Relaxed structures: Hg3S2Te

Biaxial strain was applied to Hg3S2Te in the (100) plane. Positive strain is tensile. Indices refer to the conventional cell of the ordered crystal (C2). On the hexagonal axes of the simpler crystal in which S and Te aren't told apart, (100) is of the type {10-10}. The atoms and the rest of the lattice relaxed, so that the only stress is the imposed one.

Hg3S2Te (C2), relaxed in rVV10 (VASP):
{"group": "C2", "cell": {"a": 7.807, "b": 4.353, "c": 9.904, "beta": 91.54}, "sites": [["Hg", "2a", 0, 0.2882, 0], ["Hg", "4c", 0.1557, 0.8532, 0.3177], ["S", "4c", 0.2419, 0.2672, 0.1589], ["Te", "2b", 0, 0.4711, 0.5]]}

Hg3S2Te (C2), relaxed in PBE+D3 (CP2K):
{"group": "C2", "cell": {"a": 7.8, "b": 4.229, "c": 9.759, "beta": 93.07}, "sites": [["Hg", "2a", 0, 0.3001, 0], ["Hg", "4c", 0.1714, 0.8356, 0.318], ["S", "4c", 0.242, 0.2802, 0.1619], ["Te", "2b", 0, 0.4684, 0.5]]}

Hg3S2Te (C2), +1.2% biaxial strain in the (100) plane, relaxed in PBE+D3(BJ) (ABINIT):
{"group": "C2", "cell": {"a": 7.587, "b": 4.266, "c": 9.802, "beta": 91.65}, "sites": [["Hg", "2a", 0, 0.2893, 0], ["Hg", "4c", 0.1593, 0.8513, 0.3187], ["S", "4c", 0.2417, 0.2695, 0.1606], ["Te", "2b", 0, 0.4691, 0.5]]}

Hg3S2Te (C2), +1.2% biaxial strain in the (100) plane, relaxed in rVV10 (VASP):
{"group": "C2", "cell": {"a": 7.722, "b": 4.397, "c": 10.023, "beta": 91.03}, "sites": [["Hg", "2a", 0, 0.2823, 0], ["Hg", "4c", 0.152, 0.8581, 0.3176], ["S", "4c", 0.2409, 0.2622, 0.1588], ["Te", "2b", 0, 0.477, 0.5]]}

Hg3S2Te (C2), +1.2% biaxial strain in the (100) plane, relaxed in PBE+D3 (CP2K):
{"group": "C2", "cell": {"a": 7.714, "b": 4.28, "c": 9.878, "beta": 92.58}, "sites": [["Hg", "2a", 0, 0.2945, 0], ["Hg", "4c", 0.167, 0.841, 0.3177], ["S", "4c", 0.2403, 0.2754, 0.1624], ["Te", "2b", 0, 0.4728, 0.5]]}

Hg3S2Te (C2), +2.4% biaxial strain in the (100) plane, relaxed in PBE+D3(BJ) (ABINIT):
{"group": "C2", "cell": {"a": 7.51, "b": 4.317, "c": 9.918, "beta": 91.14}, "sites": [["Hg", "2a", 0, 0.2819, 0], ["Hg", "4c", 0.1544, 0.8578, 0.3188], ["S", "4c", 0.2403, 0.2633, 0.1605], ["Te", "2b", 0, 0.476, 0.5]]}

Hg3S2Te (C2), +2.4% biaxial strain in the (100) plane, relaxed in rVV10 (VASP):
{"group": "C2", "cell": {"a": 7.633, "b": 4.449, "c": 10.142, "beta": 90.42}, "sites": [["Hg", "2a", 0, 0.2756, 0], ["Hg", "4c", 0.1474, 0.864, 0.3175], ["S", "4c", 0.2399, 0.2562, 0.1585], ["Te", "2b", 0, 0.4839, 0.5]]}

Hg3S2Te (C2), +2.4% biaxial strain in the (100) plane, relaxed in PBE+D3 (CP2K):
{"group": "C2", "cell": {"a": 7.636, "b": 4.331, "c": 9.994, "beta": 91.95}, "sites": [["Hg", "2a", 0, 0.2869, 0], ["Hg", "4c", 0.1608, 0.8489, 0.3179], ["S", "4c", 0.2386, 0.2686, 0.1622], ["Te", "2b", 0, 0.4781, 0.5]]}

Hg3S2Te (C2), +3.6% biaxial strain in the (100) plane, relaxed in PBE+D3(BJ) (ABINIT):
{"group": "C2", "cell": {"a": 7.439, "b": 4.367, "c": 10.035, "beta": 90.63}, "sites": [["Hg", "2a", 0, 0.2739, 0], ["Hg", "4c", 0.1494, 0.8646, 0.319], ["S", "4c", 0.239, 0.2566, 0.1601], ["Te", "2b", 0, 0.4837, 0.5]]}

Hg3S2Te (C2), +3.6% biaxial strain in the (100) plane, relaxed in rVV10 (VASP):
{"group": "C2", "cell": {"a": 7.549, "b": 4.501, "c": 10.263, "beta": 90.17}, "sites": [["Hg", "2a", 0, 0.7315, 0], ["Hg", "4c", 0.1429, 0.1301, 0.6825], ["S", "4c", 0.239, 0.75, 0.8421], ["Te", "2b", 0, 0.5085, 0.5]]}

Hg3S2Te (C2), +3.6% biaxial strain in the (100) plane, relaxed in PBE+D3 (CP2K):
{"group": "C2", "cell": {"a": 7.566, "b": 4.382, "c": 10.111, "beta": 91.22}, "sites": [["Hg", "2a", 0, 0.2773, 0], ["Hg", "4c", 0.1537, 0.8588, 0.3183], ["S", "4c", 0.2372, 0.2598, 0.1611], ["Te", "2b", 0, 0.4855, 0.5]]}

Hg3S2Te (C2), +3.6% biaxial strain in the (100) plane, other dimensions held, relaxed in PBE+D3(BJ) (ABINIT):
{"group": "C2", "cell": {"a": 7.668, "b": 4.367, "c": 10.034, "beta": 92.21}, "sites": [["Hg", "2a", 0, 0.2668, 0], ["Hg", "4c", 0.1465, 0.8658, 0.3211], ["S", "4c", 0.2328, 0.2566, 0.1632], ["Te", "2b", 0, 0.4885, 0.5]]}

Hg3S2Te (C2), +3.6% biaxial strain in the (100) plane, other dimensions held, relaxed in rVV10 (VASP):
{"group": "C2", "cell": {"a": 7.816, "b": 4.501, "c": 10.26, "beta": 91.7}, "sites": [["Hg", "2a", 0, 0.2608, 0], ["Hg", "4c", 0.1399, 0.8715, 0.3198], ["S", "4c", 0.2322, 0.2497, 0.1613], ["Te", "2b", 0, 0.4967, 0.5]]}

Hg3S2Te (C2), +3.6% biaxial strain in the (100) plane, other dimensions held, relaxed in PBE+D3 (CP2K):
{"group": "C2", "cell": {"a": 7.802, "b": 4.382, "c": 10.113, "beta": 93.16}, "sites": [["Hg", "2a", 0, 0.2711, 0], ["Hg", "4c", 0.1501, 0.8596, 0.3205], ["S", "4c", 0.2317, 0.2595, 0.1647], ["Te", "2b", 0, 0.4906, 0.5]]}
